Ca6Al2N (C2/m)

Ca6Al2N was derived from Ca6Al2O (C2/m) by replacing O by N.

How was it computed?
Our DFT code relaxed the cell in PBEsol, with our DFT code's soft PAW datasets, plane waves to 420 eV, Gaussian smearing of 0.1 eV. That geometry also served for the hybrid HSE06 (our DFT code). A copy was also relaxed with the machine-learned potential MACE-MPA-0 and r2SCAN (GPAW).

Computing times, on virtual CPUs of a shared AMD EPYC server
Method | k-points | One run
PBEsol (our DFT code) | 5×5×5 | 41 s on 1 CPU
r2SCAN-L (VASP) | 5×5×5 | not given
r2SCAN (GPAW) | 5×5×5 | not given
HSE06 (our DFT code) | 5×5×5 | 72 s on 4 CPUs
HSE12s (our DFT code) | 5×5×5 | 65 s on 4 CPUs
MACE-MPA-0 | n/a | under 1 s on 1 CPU
One run is the wall time to compute the 9-atom cell from scratch, at fixed geometry with those k-points, plus any analysis of its bands, orbitals and charges, which differs between methods.

HSE06 tends to make a metal's bands too wide and its moments too large, so a GGA is often nearer to measurement. The density of states is a broadened average over interpolated bands, and can be 20% or more from the value at the Fermi level itself.

Where are the atoms?
The crystal is monoclinic, C2/m (No. 12), with a = 12.058 Å, b = 6.983 Å, c = 6.987 Å, β = 125.4°. Its sites are N 2a (0, 0, 0); Al 4i (0.7500, 0, 0.250); Ca 4i (0.2392, 0, 0.226), 8j (0.0066, 0.239, 0.245).

What does the calculation predict?
Property | PBEsol | HSE06 | MACE-MPA-0 | r2SCAN
Formation energy (eV/atom) | −0.392 | n/a | −0.398 | −0.414
Volume per atom (Å³) | 26.64 | n/a | 27.81 | 27.74
Density of states at E_F (states/eV per atom) | 1.11 | 0.88 | n/a | 0.94
Highest phonon at Γ (cm⁻¹) | 387 | n/a | 367 | n/a

It has no band gap in PBEsol, and the states at the Fermi level are mainly Al p and Ca d. It has none in HSE06 or HSE12s either.

What is known of its stability?
At 0 K, PBEsol finds an imaginary vibration in a supercell of 72 atoms, which may only come from too few k-points.